Relaxed structures: LaY3O6

In LaY3O6, every Y atom was replaced by Sc or Lu. Each began in the structure of LaY3O6, and the atoms and the lattice relaxed within its symmetry.

LaSc3O6 (R3), relaxed in r2SCAN+D3(BJ)-ATM:
{"group": "R3", "cell": {"a": 5.53, "c": 14.281}, "sites": [["La", "3a", 0, 0, 0.6162], ["O", "9b", 0.0294, 0.3443, 0.4252], ["O", "9b", 0.0912, 0.7321, 0.919], ["Sc", "3a", 0, 0, 0.1452], ["Sc", "3a", 0, 0, 0.3577], ["Sc", "3a", 0, 0, 0.848]]}

LaLu3O6 (R3), relaxed in r2SCAN:
{"group": "R3", "cell": {"a": 5.775, "c": 14.937}, "sites": [["La", "3a", 0, 0, 0.3732], ["Lu", "3a", 0, 0, 0.1481], ["Lu", "3a", 0, 0, 0.6415], ["Lu", "3a", 0, 0, 0.8569], ["O", "9b", 0.0109, 0.3095, 0.2449], ["O", "9b", 0.0328, 0.6256, 0.4152]]}

LaLu3O6 (R3), relaxed in PBEsol:
{"group": "R3", "cell": {"a": 5.749, "c": 14.839}, "sites": [["La", "3a", 0, 0, 0.6278], ["Lu", "3a", 0, 0, 0.1429], ["Lu", "3a", 0, 0, 0.3588], ["Lu", "3a", 0, 0, 0.8526], ["O", "9b", 0.0357, 0.3592, 0.4212], ["O", "9b", 0.0733, 0.7064, 0.9182]]}

LaLu3O6 (R3), held on the lattice of LaY3O6, relaxed in r2SCAN:
{"group": "R3", "cell": {"a": 5.894, "c": 15.162}, "sites": [["La", "3a", 0, 0, 0.3713], ["Lu", "3a", 0, 0, 0.1481], ["Lu", "3a", 0, 0, 0.642], ["Lu", "3a", 0, 0, 0.8555], ["O", "9b", 0.0115, 0.3099, 0.245], ["O", "9b", 0.034, 0.6291, 0.4161]]}

LaLu3O6 (R3), held on the lattice of LaY3O6, relaxed in PBEsol:
{"group": "R3", "cell": {"a": 5.859, "c": 15.024}, "sites": [["La", "3a", 0, 0, 0.3704], ["Lu", "3a", 0, 0, 0.1474], ["Lu", "3a", 0, 0, 0.6418], ["Lu", "3a", 0, 0, 0.856], ["O", "9b", 0.0104, 0.3078, 0.2455], ["O", "9b", 0.0347, 0.6303, 0.4159]]}
